Relaxed structures from a DFT study of Bi on Pb's site in PbTiO3 (P4mm)

They can include metastable forms and reference structures, such as a clean host or a free molecule. Learned potentials proposed many of the starting structures, and made any amorphous part.

A periodic cell (BiO36Pb11Ti12, charge +1), relaxed in r2SCAN:
60
Lattice="7.6846 -3.8423 4.4826 3.8423 7.6846 -4.4826 -3.8423 7.6846 4.4826" pbc="T T T"
Bi 3.839 7.683 -4.186
O 3.843 5.824 -2.859
Ti 5.795 5.736 -2.346
O 1.865 1.857 -0.582
O 1.925 5.767 -0.594
O 5.753 5.759 -0.591
O 1.925 9.608 -0.599
Pb 7.682 3.838 0.073
Pb -0.009 3.859 0.079
Pb 3.85 3.852 0.101
Pb -0.004 7.688 0.098
Pb 3.841 7.693 0.11
Pb 7.674 7.703 0.097
Pb -0.01 11.515 0.082
Pb 3.851 11.519 0.105
O 1.853 -0.002 1.628
O -0.002 1.854 1.623
O 9.671 3.842 1.621
O 5.783 0 1.686
O 3.832 1.892 1.693
O 7.697 1.945 1.683
O 1.893 3.837 1.695
O 5.746 3.838 1.672
O 7.692 5.734 1.678
O -0.007 5.771 1.694
O 3.835 5.753 1.683
O 1.925 7.69 1.692
O 5.77 7.689 1.688
O -0.004 9.595 1.697
O 3.845 9.621 1.696
O 1.895 11.536 1.692
Ti 1.946 1.95 2.13
Ti 5.767 1.918 2.13
Ti 9.58 1.89 2.135
Ti 1.913 5.775 2.14
Ti 5.757 5.763 2.13
Ti 9.576 5.797 2.129
Ti 1.916 9.601 2.149
Ti 5.78 9.624 2.134
O 5.843 -1.98 3.892
O 1.915 1.913 3.885
O 5.774 1.915 3.887
O -1.975 5.827 3.896
O 1.925 5.784 3.899
O 5.771 5.766 3.886
O 1.922 9.604 3.907
O 5.838 9.67 3.893
Pb 3.851 3.849 4.552
Pb 0.01 7.677 4.558
Pb 3.834 7.668 4.569
O 3.845 1.913 6.127
O 5.751 3.844 6.142
O 1.923 3.851 6.132
O 3.852 5.769 6.131
O 5.776 -0.002 6.176
O 0 5.78 6.188
O 5.782 7.688 6.184
Ti 5.753 1.944 6.62
Ti 5.758 5.744 6.625
Ti 1.95 5.756 6.616

A periodic cell (BiO36Pb11Ti12, charge +3), relaxed in r2SCAN:
60
Lattice="7.6846 -3.8423 4.4826 3.8423 7.6846 -4.4826 -3.8423 7.6846 4.4826" pbc="T T T"
O 3.845 5.899 -2.98
Ti 5.729 5.687 -2.37
O 1.93 9.54 -0.679
O 1.939 1.915 -0.582
O 5.624 5.679 -0.614
O 1.954 5.803 -0.633
Pb 7.549 3.807 0.005
Pb 3.84 3.868 0.07
Pb -0.022 7.715 0.092
Pb 3.767 7.699 0.06
Pb 7.655 7.736 0.082
Pb 3.819 11.584 0.095
O 9.676 3.898 1.483
O 5.796 0.034 1.719
O 7.72 1.984 1.67
O 5.766 3.859 1.691
O 3.766 5.713 1.727
O 0.004 5.799 1.66
O 7.611 5.787 1.701
O 1.916 7.704 1.717
O 5.72 7.691 1.683
O -0.001 9.61 1.668
O 3.825 9.663 1.692
O 1.866 11.538 1.662
O 1.884 0.121 1.826
O 0.623 0.934 1.811
O 3.904 1.945 1.79
O 1.762 3.82 1.813
Ti 5.74 9.611 2.002
Ti 9.6 1.915 2.095
Ti 5.653 5.769 2.146
Ti 9.39 5.761 2.057
Ti 1.902 9.601 2.14
Ti 5.823 1.941 2.176
Ti 1.875 5.813 2.193
Ti 2.137 2.085 2.325
O 5.874 9.752 3.812
O 5.942 -1.992 3.936
O 5.856 1.884 3.939
O -1.932 5.824 3.883
O 5.724 5.799 3.903
O 1.89 9.646 3.907
O 1.856 5.858 3.955
O 2.005 1.987 4.095
Bi 7.414 11.346 4.404
Pb 7.693 0.118 4.472
Pb 7.646 7.629 4.508
Pb 0.034 7.729 4.527
Pb 3.888 3.915 4.621
Pb 3.833 7.671 4.575
O 3.883 1.864 6.148
O 5.933 -0.098 6.157
O 5.748 3.849 6.188
O 1.934 3.908 6.169
O 3.848 5.817 6.165
O -0.067 5.88 6.245
O 5.813 7.732 6.169
Ti 5.783 1.934 6.603
Ti 1.942 5.799 6.636
Ti 5.772 5.769 6.644

A periodic cell (BiO69Pb22Ti23, charge +1), relaxed in r2SCAN:
115
Lattice="-11.5269 3.8423 0 0 -11.5269 4.4826 -3.8423 7.6846 8.9651" pbc="T T T"
Bi -11.526 3.844 0.28
O -1.853 0.003 1.609
O -11.526 1.989 1.612
O -9.67 3.843 1.611
O -3.84 -1.891 1.67
O -9.626 0.007 1.67
O -5.779 0.008 1.664
O -7.69 1.946 1.67
O -3.833 1.9 1.671
Ti -9.612 -1.93 2.125
Ti -5.774 -1.913 2.12
Ti -1.95 -1.947 2.112
Ti -9.576 1.895 2.117
Ti -5.763 1.925 2.121
Ti -1.945 1.954 2.116
O -9.662 -5.823 3.895
O -5.752 -5.772 3.888
O -1.914 -5.766 3.883
O -9.607 -1.924 3.882
O -5.777 -1.924 3.877
O -1.922 -1.921 3.866
O -9.602 1.922 3.869
O -5.764 1.925 3.877
O -1.919 1.926 3.869
O -9.599 5.765 3.87
Pb -7.67 -7.687 4.543
Pb -11.522 -3.825 4.546
Pb -3.844 -7.672 4.563
Pb -7.67 -3.829 4.569
Pb -3.84 -3.839 4.579
Pb -11.521 0.007 4.58
Pb -7.68 0.006 4.584
Pb -3.844 0.005 4.586
Pb -11.522 3.849 4.587
Pb -3.841 3.85 4.586
Pb -7.672 3.852 4.596
O -5.744 -7.689 6.139
O -1.895 -7.689 6.149
O -11.523 -5.83 6.094
O -7.685 -5.79 6.149
O -3.83 -5.773 6.148
O -5.768 -3.847 6.149
O -11.519 -1.915 6.145
O -7.686 -1.932 6.149
O -9.62 -3.846 6.153
O -1.916 -3.837 6.154
O -3.84 -1.922 6.155
O -9.6 0.008 6.161
O -5.765 0.002 6.156
O -11.521 1.926 6.155
O -7.682 1.927 6.164
O -3.841 1.921 6.162
O -13.446 3.846 6.152
O -9.601 3.849 6.16
O -5.757 3.851 6.175
O -11.525 5.767 6.157
O -7.678 5.774 6.175
O -13.45 7.692 6.173
Ti -5.75 -5.769 6.6
Ti -1.907 -5.751 6.603
Ti -9.572 -5.731 6.6
Ti -9.604 -1.907 6.609
Ti -5.761 -1.917 6.606
Ti -1.916 -1.914 6.612
Ti -9.602 1.928 6.62
Ti -5.761 1.925 6.618
Ti -13.445 5.768 6.615
Ti -9.604 5.77 6.615
Ti -5.747 5.782 6.616
O -5.76 -5.773 8.355
O -13.436 -1.92 8.359
O -9.603 -1.917 8.367
O -5.765 -1.92 8.362
O -13.44 1.929 8.369
O -9.599 1.935 8.379
O -5.762 1.923 8.377
O -13.446 5.764 8.374
O -9.612 5.778 8.375
O -5.702 5.83 8.375
O -13.505 9.666 8.374
Pb -3.837 -3.84 9.031
Pb -3.844 3.829 9.027
Pb -11.523 7.674 9.043
Pb -7.7 7.687 9.025
Pb -11.531 -3.827 9.076
Pb -7.679 -3.836 9.064
Pb -11.522 0.005 9.061
Pb -7.676 -0.005 9.068
Pb -3.84 -0.005 9.053
Pb -11.536 3.836 9.062
Pb -7.699 3.832 9.051
O -3.839 -5.756 10.614
O -9.607 -3.838 10.641
O -5.754 -3.84 10.611
O -3.838 -1.922 10.614
O -13.45 0.003 10.616
O -9.595 0.004 10.644
O -7.679 1.937 10.636
O -3.842 1.92 10.634
O -9.6 3.85 10.639
O -5.743 3.851 10.636
O -11.534 5.776 10.634
O -11.53 -1.911 10.655
O -7.676 -1.926 10.656
O -5.759 -0.005 10.656
O -11.528 1.921 10.66
O -13.45 3.835 10.656
Ti -13.459 -1.903 11.098
Ti -9.601 -1.919 11.095
Ti -5.744 -1.936 11.096
Ti -13.458 1.906 11.102
Ti -9.604 1.923 11.094
Ti -5.759 1.914 11.09
O -5.697 -1.983 12.855
O -9.603 -1.92 12.854

A periodic cell (BiO36Pb11Ti12, charge +1), relaxed in HSE06:
60
Lattice="7.6846 -3.8423 4.4826 3.8423 7.6846 -4.4826 -3.8423 7.6846 4.4826" pbc="T T T"
Bi 3.838 7.685 -4.149
O 3.839 5.824 -2.861
Ti 5.797 5.732 -2.345
O 1.872 1.862 -0.613
O 1.922 5.765 -0.628
O 5.755 5.757 -0.629
O 1.924 9.611 -0.633
Pb 7.676 3.836 0.108
Pb -0.012 3.863 0.115
Pb 3.856 3.854 0.137
Pb -0.006 7.692 0.134
Pb 3.841 7.697 0.148
Pb 7.674 7.709 0.132
Pb -0.011 11.508 0.118
Pb 3.858 11.517 0.142
O 1.852 -0.003 1.624
O -0.004 1.856 1.622
O 9.67 3.841 1.618
O 5.786 -0.001 1.682
O 3.832 1.893 1.686
O 7.696 1.944 1.681
O 1.894 3.837 1.688
O 5.745 3.836 1.666
O 7.69 5.735 1.676
O -0.007 5.775 1.692
O 3.835 5.755 1.675
O 1.924 7.69 1.686
O 5.771 7.686 1.683
O -0.005 9.594 1.696
O 3.845 9.623 1.691
O 1.895 11.536 1.685
Ti 5.766 1.917 2.136
Ti 9.574 1.888 2.139
Ti 1.95 1.953 2.13
Ti 1.913 5.776 2.144
Ti 5.755 5.76 2.136
Ti 9.571 5.799 2.136
Ti 1.917 9.599 2.15
Ti 5.779 9.621 2.138
O 1.918 1.915 3.847
O 5.836 -1.974 3.859
O 5.775 1.915 3.853
O -1.968 5.821 3.865
O 1.925 5.783 3.863
O 5.769 5.766 3.853
O 1.921 9.602 3.869
O 5.832 9.663 3.857
Pb 3.853 3.85 4.584
Pb 0.018 7.679 4.596
Pb 3.83 7.666 4.603
O 3.846 1.916 6.13
O 1.928 3.849 6.133
O 5.753 3.843 6.144
O 3.853 5.768 6.132
O 5.776 -0.003 6.176
O -0.001 5.78 6.185
O 5.781 7.689 6.181
Ti 5.756 1.944 6.628
Ti 5.759 5.745 6.633
Ti 1.951 5.757 6.623

A periodic cell (BiO36Pb11Ti12, net moment 1 μB), relaxed in HSE06:
60
Lattice="7.6846 -3.8423 4.4826 3.8423 7.6846 -4.4826 -3.8423 7.6846 4.4826" pbc="T T T"
Bi 3.818 7.71 -4.168
O 3.832 5.832 -2.882
Ti 5.796 5.737 -2.359
O 1.923 9.612 -0.652
O 1.868 1.863 -0.609
O 1.929 5.76 -0.628
O 5.758 5.756 -0.63
Pb -0.028 3.841 0.1
Pb 3.858 3.856 0.121
Pb 7.693 3.856 0.091
Pb -0.007 7.686 0.123
Pb 3.845 7.695 0.132
Pb 7.685 7.691 0.117
Pb -0.011 11.514 0.106
Pb 3.862 11.519 0.16
O 1.841 0.012 1.617
O 0.004 1.865 1.633
O 5.743 3.85 1.638
O 9.679 3.841 1.632
O 5.789 0.061 1.663
O 3.824 1.915 1.679
O 7.713 1.967 1.676
O 1.892 3.837 1.685
O 7.688 5.735 1.676
O -0.008 5.765 1.684
O 3.829 5.754 1.662
O 1.915 7.682 1.673
O 5.765 7.673 1.655
O -0.001 9.584 1.662
O 3.829 9.599 1.678
O 1.876 11.525 1.67
Ti 5.773 1.91 2.13
Ti 9.583 1.888 2.135
Ti 1.951 1.955 2.127
Ti 1.906 5.772 2.134
Ti 5.752 5.761 2.119
Ti 9.573 5.801 2.11
Ti 1.907 9.598 2.134
Ti 5.78 9.628 2.131
O 1.927 1.907 3.846
O 5.772 5.764 3.837
O 5.777 1.909 3.856
O -1.972 5.818 3.864
O 1.926 5.782 3.859
O 1.908 9.611 3.856
O 5.825 9.667 3.859
O 5.842 -1.982 3.996
Pb 3.846 3.853 4.611
Pb 0.014 7.679 4.613
Pb 3.825 7.665 4.621
O 3.859 1.888 6.127
O 1.929 3.788 6.122
O 5.769 3.829 6.139
O 3.911 5.775 6.12
O 5.783 -0.001 6.179
O -0.052 5.78 6.174
O 5.803 7.7 6.173
Ti 5.757 1.942 6.626
Ti 5.749 5.745 6.628
Ti 1.945 5.761 6.687

A periodic cell (BiO36Pb11Ti12, charge +3), relaxed in HSE06:
60
Lattice="7.6846 -3.8423 4.4826 3.8423 7.6846 -4.4826 -3.8423 7.6846 4.4826" pbc="T T T"
O 3.845 5.896 -2.982
Ti 5.739 5.675 -2.37
O 1.947 5.796 -0.667
O 1.911 9.549 -0.692
O 1.939 1.92 -0.618
O 5.633 5.674 -0.65
Pb 7.546 3.81 0.036
Pb -0.003 3.965 0.029
Pb 3.853 3.873 0.094
Pb -0.026 7.711 0.121
Pb 3.775 7.705 0.083
Pb 7.644 7.75 0.114
Pb -0.041 11.463 0.061
Pb 3.835 11.577 0.123
O 9.671 3.912 1.485
O 5.793 0.031 1.705
O 7.719 1.981 1.665
O 5.762 3.86 1.681
O 3.771 5.724 1.711
O 0.003 5.791 1.659
O 7.599 5.787 1.712
O 1.915 7.704 1.705
O 5.718 7.697 1.682
O 0 9.611 1.667
O 3.829 9.662 1.685
O 1.867 11.536 1.668
O 1.881 0.137 1.826
O 0.668 0.942 1.805
O 3.914 1.944 1.79
O 1.786 3.82 1.804
Ti 5.737 9.614 2.02
Ti 9.59 1.907 2.098
Ti 9.366 5.771 2.077
Ti 1.902 9.594 2.141
Ti 5.824 1.939 2.178
Ti 1.881 5.814 2.184
Ti 5.648 5.773 2.157
Ti 2.153 2.088 2.324
O 5.874 9.758 3.792
O 5.921 -1.979 3.898
O 5.867 1.878 3.904
O -1.933 5.824 3.854
O 5.713 5.796 3.877
O 1.857 5.865 3.909
O 1.895 9.635 3.871
O 2.023 1.992 4.068
Bi 7.394 11.328 4.454
Pb 0.056 7.717 4.557
Pb 3.83 7.663 4.602
Pb 3.884 3.911 4.65
O 5.918 -0.107 6.154
O 3.88 1.872 6.154
O 5.75 3.846 6.187
O 1.933 3.904 6.167
O 3.842 5.814 6.168
O -0.07 5.87 6.227
O 5.807 7.734 6.166
Ti 5.779 1.94 6.616
Ti 1.941 5.796 6.646
Ti 5.772 5.768 6.652

A periodic cell (BiO36Pb11Ti12, charge +3), relaxed in DD-RSH-CAM:
60
Lattice="7.6846 -3.8423 4.4826 3.8423 7.6846 -4.4826 -3.8423 7.6846 4.4826" pbc="T T T"
O 3.837 5.902 -2.98
Ti 5.735 5.672 -2.374
O 5.631 5.665 -0.669
O 1.939 5.791 -0.675
O 1.895 9.546 -0.702
O 1.958 1.929 -0.637
Pb 7.523 3.809 0.049
Pb -0.009 3.979 0.048
Pb 3.857 3.876 0.104
Pb -0.027 7.712 0.138
Pb 3.775 7.706 0.104
Pb 7.633 7.753 0.125
Pb -0.043 11.451 0.076
Pb 3.835 11.576 0.133
O 9.682 3.917 1.493
O 5.794 0.028 1.703
O 7.717 1.986 1.667
O 5.755 3.859 1.684
O 3.773 5.738 1.708
O 0.003 5.778 1.663
O 7.586 5.78 1.711
O 1.911 7.703 1.701
O 5.725 7.705 1.685
O 0.001 9.613 1.661
O 3.83 9.662 1.681
O 1.866 11.538 1.661
O 1.894 0.135 1.832
O 0.701 0.945 1.8
O 3.922 1.942 1.798
O 1.809 3.82 1.818
Ti 5.742 9.623 2.016
Ti 9.582 1.902 2.103
Ti 9.344 5.77 2.084
Ti 1.901 9.597 2.131
Ti 5.824 1.936 2.177
Ti 1.883 5.811 2.183
Ti 5.65 5.777 2.157
Ti 2.168 2.087 2.336
O -1.936 5.818 3.845
O 1.894 9.641 3.849
O 5.881 9.779 3.776
O 5.906 -1.988 3.881
O 5.879 1.866 3.893
O 5.707 5.801 3.865
O 1.859 5.871 3.895
O 2.033 1.985 4.068
Bi 7.39 11.326 4.463
Pb 0.067 7.718 4.569
Pb 3.825 7.655 4.62
Pb 3.889 3.916 4.665
O 3.882 1.88 6.146
O 1.929 3.905 6.15
O 5.896 -0.111 6.154
O 5.756 3.843 6.19
O 3.843 5.808 6.17
O -0.071 5.855 6.216
O 5.803 7.736 6.164
Ti 5.779 1.942 6.62
Ti 1.941 5.795 6.643
Ti 5.777 5.771 6.647

A periodic cell (BiO36Pb11Ti12, charge +1), relaxed in DD-RSH-CAM:
60
Lattice="7.6846 -3.8423 4.4826 3.8423 7.6846 -4.4826 -3.8423 7.6846 4.4826" pbc="T T T"
Bi 3.838 7.685 -4.129
O 3.839 5.827 -2.861
Ti 5.796 5.731 -2.349
O 1.871 1.862 -0.627
O 1.922 5.765 -0.645
O 5.755 5.757 -0.646
O 1.923 9.611 -0.65
Pb 7.673 3.836 0.124
Pb -0.012 3.866 0.131
Pb 7.672 7.713 0.148
Pb -0.012 11.506 0.133
Pb 3.858 3.857 0.152
Pb -0.007 7.692 0.15
Pb 3.84 7.697 0.165
Pb 3.861 11.515 0.158
O 1.849 -0.003 1.625
O -0.003 1.853 1.622
O 9.674 3.841 1.619
O 5.785 -0.001 1.682
O 3.832 1.895 1.685
O 7.695 1.943 1.681
O 1.896 3.836 1.687
O 5.746 3.837 1.667
O 7.691 5.738 1.676
O -0.006 5.776 1.692
O 3.836 5.756 1.675
O 1.924 7.689 1.687
O 5.771 7.686 1.684
O -0.005 9.594 1.697
O 3.846 9.622 1.692
O 1.898 11.536 1.685
Ti 5.765 1.917 2.134
Ti 9.573 1.887 2.135
Ti 1.951 1.954 2.126
Ti 1.914 5.775 2.142
Ti 5.756 5.76 2.134
Ti 9.571 5.799 2.131
Ti 1.916 9.599 2.147
Ti 5.779 9.62 2.137
O 5.836 -1.974 3.845
O 1.919 1.915 3.83
O 5.774 1.915 3.838
O 1.925 5.783 3.849
O 5.768 5.765 3.838
O 5.832 9.663 3.844
O -1.969 5.821 3.851
O 1.921 9.602 3.854
Pb 3.854 3.851 4.601
Pb 0.02 7.679 4.611
Pb 3.827 7.662 4.619
O 3.847 1.917 6.133
O 1.928 3.849 6.135
O 5.753 3.843 6.146
O 3.852 5.767 6.135
O 5.776 -0.004 6.176
O -0.002 5.779 6.185
O 5.78 7.689 6.181
Ti 5.757 1.944 6.626
Ti 5.759 5.745 6.631
Ti 1.949 5.757 6.621

A periodic cell (BiO36Pb11Ti12, net moment 1 μB), relaxed in DD-RSH-CAM:
60
Lattice="7.6846 -3.8423 4.4826 3.8423 7.6846 -4.4826 -3.8423 7.6846 4.4826" pbc="T T T"
Bi 3.816 7.716 -4.142
O 3.836 5.831 -2.881
Ti 5.788 5.735 -2.364
O 5.75 5.752 -0.651
O 1.911 9.608 -0.694
O 1.873 1.874 -0.623
O 1.931 5.761 -0.643
Pb -0.029 3.842 0.114
Pb 3.858 3.857 0.135
Pb 7.697 3.857 0.105
Pb -0.009 7.685 0.135
Pb 3.838 7.697 0.144
Pb 7.68 7.705 0.131
Pb -0.009 11.511 0.113
Pb 3.87 11.525 0.17
O 1.84 0.01 1.622
O 0.013 1.862 1.627
O 5.746 3.848 1.64
O 9.684 3.835 1.626
O 5.787 0.07 1.658
O 3.829 1.913 1.681
O 7.711 1.965 1.683
O 1.895 3.84 1.69
O 7.68 5.74 1.663
O -0.002 5.767 1.687
O 3.827 5.755 1.662
O 1.914 7.681 1.67
O 5.765 7.677 1.655
O -0.002 9.587 1.66
O 3.827 9.599 1.675
O 1.877 11.525 1.672
Ti 5.774 1.92 2.126
Ti 9.584 1.884 2.134
Ti 1.957 1.957 2.126
Ti 1.908 5.771 2.131
Ti 5.75 5.762 2.115
Ti 9.569 5.805 2.079
Ti 1.907 9.597 2.133
Ti 5.777 9.622 2.132
O 1.927 1.903 3.831
O 5.781 1.912 3.836
O 1.93 5.785 3.84
O 5.775 5.762 3.819
O 1.908 9.612 3.838
O 5.82 9.662 3.843
O -1.964 5.809 3.853
O 5.846 -1.984 4.04
Pb 3.835 3.862 4.636
Pb 3.815 7.649 4.641
Pb 0.027 7.666 4.629
O 3.857 1.892 6.138
O 1.924 3.778 6.118
O 5.77 3.832 6.147
O 3.919 5.771 6.12
O 5.783 0.007 6.163
O -0.064 5.779 6.164
O 5.804 7.696 6.18
Ti 5.759 1.943 6.63
Ti 5.755 5.745 6.63
Ti 1.942 5.759 6.728
